Crystal record: Ta2MoPd (P4/mmm)

The starting structure is a calculated one from the Alexandria database (agm001146402).

How was it computed?
Our DFT code relaxed the cell in r2SCAN, with our DFT code's soft PAW datasets, plane waves to 500 eV, Gaussian smearing of 0.1 eV. That geometry also served for the hybrid HSE06 (our DFT code). A copy was also relaxed with PBEsol (our DFT code) and the machine-learned potential PET-OMat-S.

Computing times, on virtual CPUs of a shared AMD EPYC server
Method | k-points | One run
r2SCAN (our DFT code) | 12×12×6 | 43 s on 1 CPU
r2SCAN (VASP) | 12×12×6 | not given
PBEsol (our DFT code) | 12×12×6 | 27 s on 1 CPU
r2SCAN-L (VASP) | 12×12×6 | not given
r2SCAN+SOC (our DFT code) | 12×12×6 | 82 s on 1 CPU
HSE06 (our DFT code) | 11×11×6 | 84 s on 6 CPUs
HSEsol (our DFT code) | 11×11×6 | 40 s on 6 CPUs
PET-OMat-S | n/a | under 1 s on 1 CPU
PBEsol+DMFT (w2dynamics) | 10×10×6 | not given
One run is the wall time to compute the 4-atom cell from scratch, at fixed geometry with those k-points, plus any analysis of its bands, orbitals and charges, which differs between methods. DMFT's k-points and times are for primitive cells, which can have fewer atoms, and one run covers its bands and all the iterations of its loop.

The Fermi velocity is from interpolated bands, which at times puts it 10 to 20% too low. HSE06 tends to make a metal's bands too wide and its moments too large, so a GGA is often nearer to measurement. The density of states is a broadened average over interpolated bands, and can be 20% or more from the value at the Fermi level itself.

Where are the atoms?
The crystal is tetragonal (P4/mmm). Its primitive cell in POSCAR format:
Ta2MoPd
1.0
3.2513 0 0
0 3.2513 0
0 0 6.2763
Mo Pd Ta
1 1 2
Direct
0.5 0.5 0
0.5 0.5 0.5
0 0 0.2389
0 0 0.7611

What does the calculation predict?
Property | r2SCAN | HSE06 | PBEsol | PET-OMat-S
Formation energy (eV/atom) | −0.203 | n/a | −0.206 | −0.195
Volume per atom (Å³) | 16.59 | n/a | 16.29 | 16.85
Bulk modulus (GPa) | n/a | n/a | 231 | 205
Density of states at E_F (states/eV per atom) | 0.79 | 0.69 | 0.81 | n/a
Shear modulus (GPa) | n/a | n/a | 76 | 70
Debye temperature from elasticity (K) | n/a | n/a | 303 | 293
Highest phonon at Γ (cm⁻¹) | n/a | n/a | 239 | 232
Mean Fermi velocity (10⁵ m/s) | 4.4 | 4.9 | 4.3 | n/a

It has no band gap in r2SCAN. It has none in HSE06 or HSEsol either. Dynamical mean-field theory (PBEsol+DMFT in w2dynamics; U = 3.2 eV and J = 0.53 eV on Mo d; U = 5.1 eV and J = 0.7 eV on Pd d) describes the paramagnet at 600 K. Such results depend on U and J. The paramagnet is a Fermi liquid. It has a mass enhancement of 1.0 and no large unscreened d moment.

What is known of its stability?
At 0 K, PBEsol finds no imaginary vibration at the zone centre.